Trigonal SbB4As5 from first principles

This crystal was built from AlB4N5 (R3m; itself made from BN by substitution) by replacing Al by Sc, then replacing N by As, then replacing Sc by Sb.

How was it computed?
VASP relaxed the cell in PBEsol, with PBE PAW potentials (B, As, Sb), a 520 eV cutoff, Gaussian smearing of 0.1 eV. A copy was also relaxed with the machine-learned potential SevenNet-l3i5.

Computing times, on virtual CPUs of a shared server
Method | k-points | Work | Runs | Total CPU time
PBEsol (VASP) | 11×11×11 | 3 cells of 10 atoms, relaxed | 24 | 2.4 h
r2SCAN (VASP) | 11×11×11 | 3 cells of 10 atoms, relaxed | 12 | 10 h
SevenNet-l3i5 | n/a | 3 cells of 10 atoms, relaxed, some with phonons and elastic constants | 208 | 5.6 min
This crystal was computed as one of a series. A total includes any relaxation, mostly from another method's geometry, and further runs for band edges, spin states, other properties or references, whose cells and meshes can differ.

A machine-learned potential finds that this structure, once disturbed, distorts and gains at least 48 meV per atom. The density of states is a broadened average over interpolated bands, and can be 20% or more from the value at the Fermi level itself.

Where are the atoms?
The crystal is trigonal (R3m). Its primitive cell in JSON:
{"lattice_angstrom": [[1.6685, 2.8899, 0.0], [-1.6685, 2.8899, 0.0], [0.0, -1.9266, 16.6918]], "species": ["B", "B", "B", "B", "As", "As", "As", "As", "As", "Sb"], "fractional": [[0.9941, 0.9941, 0.9823], [0.6056, 0.6056, 0.8167], [0.2169, 0.2169, 0.6508], [0.3832, 0.3832, 0.1496], [0.6469, 0.6469, 0.9407], [0.2583, 0.2583, 0.775], [0.8697, 0.8697, 0.609], [0.4241, 0.4241, 0.2722], [0.0355, 0.0355, 0.1065], [0.8158, 0.8158, 0.4473]]}

What does the calculation predict?
Property | Method and value
Formation energy (eV/atom) | PBEsol gives 0.064, SevenNet-l3i5 gives 0.051
Volume per atom (Å³) | PBEsol gives 16.10, SevenNet-l3i5 gives 16.14
Bulk modulus (GPa) | SevenNet-l3i5 gives 91
Density of states at E_F (states/eV per atom) | PBEsol gives 0.11

It has no band gap in PBEsol, and the states at the Fermi level are mainly As p and Sb p. The tight-binding model GFN1-xTB disagrees on the volume per atom, giving 14.75 Å³.

What is known of its stability?
At 0 K, SevenNet-l3i5 finds it unstable, with imaginary vibration in a supercell of 40 atoms (down to 89i cm⁻¹). In PBEsol it is unstable against its elements.